Relaxed structures: PtNi3Si2

In PtNi3Si2, one Si atom in 8 (next to 5 Ni and 4 Pt) was replaced by Al or Ge. All runs used one cell of 24 atoms, in which the atoms and the lattice relaxed.

PtNi3Si2 (P4mm), relaxed in HSE06:
{"group": "P4mm", "cell": {"a": 3.469, "c": 5.936}, "sites": [["Ni", "1a", 0, 0, 0.9963], ["Ni", "2c", 0, 0.5, 0.3588], ["Pt", "1b", 0.5, 0.5, 0.7297], ["Si", "1a", 0, 0, 0.6149], ["Si", "1b", 0.5, 0.5, 0.117]]}

PtNi3Si2 (P4mm), relaxed in HISS:
{"group": "P4mm", "cell": {"a": 3.451, "c": 5.899}, "sites": [["Ni", "1b", 0.5, 0.5, 0.9956], ["Ni", "2c", 0, 0.5, 0.359], ["Pt", "1a", 0, 0, 0.7299], ["Si", "1a", 0, 0, 0.1177], ["Si", "1b", 0.5, 0.5, 0.6142]]}

Al substituting for Si (next to 5 Ni and 4 Pt) in PtNi3Si2 (P4mm), 1 in 8, relaxed in r2SCAN:
{"group": "I4mm", "cell": {"a": 6.955, "c": 11.98}, "sites": [["Al", "2a", 0, 0, 0.1876], ["Ni", "2a", 0, 0, 0.498], ["Ni", "2a", 0, 0, 0.9897], ["Ni", "4b", 0, 0.5, 0.0017], ["Ni", "8d", 0, 0.2498, 0.8207], ["Ni", "8d", 0, 0.2527, 0.3241], ["Pt", "8c", 0.2465, 0.2465, 0.6355], ["Si", "2a", 0, 0, 0.6922], ["Si", "4b", 0, 0.5, 0.1931], ["Si", "8c", 0.249, 0.249, 0.9427]]}

Al substituting for Si (next to 5 Ni and 4 Pt) in PtNi3Si2 (P4mm), 1 in 8, relaxed in PBEsol:
{"group": "I4mm", "cell": {"a": 6.928, "c": 11.977}, "sites": [["Al", "2a", 0, 0, 0.1871], ["Ni", "2a", 0, 0, 0.4979], ["Ni", "2a", 0, 0, 0.9896], ["Ni", "4b", 0, 0.5, 0.0013], ["Ni", "8d", 0, 0.2498, 0.8208], ["Ni", "8d", 0, 0.2525, 0.3238], ["Pt", "8c", 0.246, 0.246, 0.6358], ["Si", "2a", 0, 0, 0.6921], ["Si", "4b", 0, 0.5, 0.1928], ["Si", "8c", 0.2491, 0.2491, 0.9432]]}

Al substituting for Si (next to 5 Ni and 4 Pt) in PtNi3Si2 (P4mm), 1 in 8, relaxed in HSE06:
{"group": "I4mm", "cell": {"a": 6.922, "c": 11.985}, "sites": [["Al", "2a", 0, 0, 0.1885], ["Ni", "2a", 0, 0, 0.5], ["Ni", "2a", 0, 0, 0.9924], ["Ni", "4b", 0, 0.5, 0.0039], ["Ni", "8d", 0, 0.2497, 0.8202], ["Ni", "8d", 0, 0.2527, 0.3235], ["Pt", "8c", 0.2462, 0.2462, 0.6344], ["Si", "2a", 0, 0, 0.693], ["Si", "4b", 0, 0.5, 0.1939], ["Si", "8c", 0.2492, 0.2492, 0.9418]]}

Al substituting for Si (next to 5 Ni and 4 Pt) in PtNi3Si2 (P4mm), 1 in 8, relaxed in HISS:
{"group": "I4mm", "cell": {"a": 6.885, "c": 11.925}, "sites": [["Al", "2a", 0, 0, 0.1891], ["Ni", "2a", 0, 0, 0.5002], ["Ni", "2a", 0, 0, 0.9932], ["Ni", "4b", 0, 0.5, 0.0043], ["Ni", "8d", 0, 0.2496, 0.8202], ["Ni", "8d", 0, 0.2529, 0.3233], ["Pt", "8c", 0.246, 0.246, 0.6342], ["Si", "2a", 0, 0, 0.6935], ["Si", "4b", 0, 0.5, 0.1942], ["Si", "8c", 0.2492, 0.2492, 0.9414]]}

Ge substituting for Si (next to 5 Ni and 4 Pt) in PtNi3Si2 (P4mm), 1 in 8, relaxed in r2SCAN:
{"group": "I4mm", "cell": {"a": 6.994, "c": 11.901}, "sites": [["Ge", "2a", 0, 0, 0.1886], ["Ni", "2a", 0, 0, 0.4987], ["Ni", "2a", 0, 0, 0.9933], ["Ni", "4b", 0, 0.5, 0.0002], ["Ni", "8d", 0, 0.2502, 0.8216], ["Ni", "8d", 0, 0.2521, 0.3229], ["Pt", "8c", 0.2437, 0.2437, 0.6357], ["Si", "2a", 0, 0, 0.6929], ["Si", "4b", 0, 0.5, 0.1922], ["Si", "8c", 0.2496, 0.2496, 0.9424]]}

Ge substituting for Si (next to 5 Ni and 4 Pt) in PtNi3Si2 (P4mm), 1 in 8, relaxed in PBEsol:
{"group": "I4mm", "cell": {"a": 6.963, "c": 11.907}, "sites": [["Ge", "2a", 0, 0, 0.1883], ["Ni", "2a", 0, 0, 0.4985], ["Ni", "2a", 0, 0, 0.9932], ["Ni", "4b", 0, 0.5, 0.4998], ["Ni", "8d", 0, 0.2502, 0.8215], ["Ni", "8d", 0, 0.252, 0.3228], ["Pt", "8c", 0.2439, 0.2439, 0.636], ["Si", "2a", 0, 0, 0.6926], ["Si", "4b", 0, 0.5, 0.1919], ["Si", "8c", 0.2495, 0.2495, 0.9429]]}

Ge substituting for Si (next to 5 Ni and 4 Pt) in PtNi3Si2 (P4mm), 1 in 8, relaxed in HSE06:
{"group": "I4mm", "cell": {"a": 6.961, "c": 11.908}, "sites": [["Ge", "2a", 0, 0, 0.1901], ["Ni", "2a", 0, 0, 0.5008], ["Ni", "2a", 0, 0, 0.996], ["Ni", "4b", 0, 0.5, 0.0024], ["Ni", "8d", 0, 0.2499, 0.8206], ["Ni", "8d", 0, 0.2524, 0.3228], ["Pt", "8c", 0.2448, 0.2448, 0.6346], ["Si", "2a", 0, 0, 0.693], ["Si", "4b", 0, 0.5, 0.193], ["Si", "8c", 0.2492, 0.2492, 0.9416]]}

Ge substituting for Si (next to 5 Ni and 4 Pt) in PtNi3Si2 (P4mm), 1 in 8, relaxed in HISS:
{"group": "I4mm", "cell": {"a": 6.924, "c": 11.843}, "sites": [["Ge", "2a", 0, 0, 0.1906], ["Ni", "2a", 0, 0, 0.5014], ["Ni", "2a", 0, 0, 0.9966], ["Ni", "4b", 0, 0.5, 0.0029], ["Ni", "8d", 0, 0.2498, 0.8205], ["Ni", "8d", 0, 0.2523, 0.3226], ["Pt", "8c", 0.2451, 0.2451, 0.6344], ["Si", "2a", 0, 0, 0.6934], ["Si", "4b", 0, 0.5, 0.1934], ["Si", "8c", 0.2493, 0.2493, 0.9411]]}
